Relaxed structures: Ag2GeO2

In Ag2GeO2, every Ag atom was replaced by Na, Cu, In or Au. Each began in the structure of Ag2GeO2, and the atoms and the lattice relaxed within its symmetry.

In2GeO2 (C2/c), unstable to distortion according to a learned potential, relaxed in PBEsol (VASP):
{"group": "C2/c", "cell": {"a": 8.383, "b": 9.995, "c": 5.401, "beta": 123.57}, "sites": [["Ge", "4e", 0, 0.4258, 0.25], ["In", "4a", 0, 0, 0], ["In", "4c", 0.25, 0.25, 0], ["O", "8f", 0.1622, 0.4638, 0.7018]]}

Au2GeO2 (C2/c), held on the lattice of Ag2GeO2, relaxed in PBEsol (VASP):
{"group": "C2/c", "cell": {"a": 8.026, "b": 8.544, "c": 5.529, "beta": 127.55}, "sites": [["Au", "4a", 0, 0, 0], ["Au", "4c", 0.25, 0.25, 0], ["Ge", "4e", 0, 0.3926, 0.25], ["O", "8f", 0.1758, 0.4498, 0.7433]]}
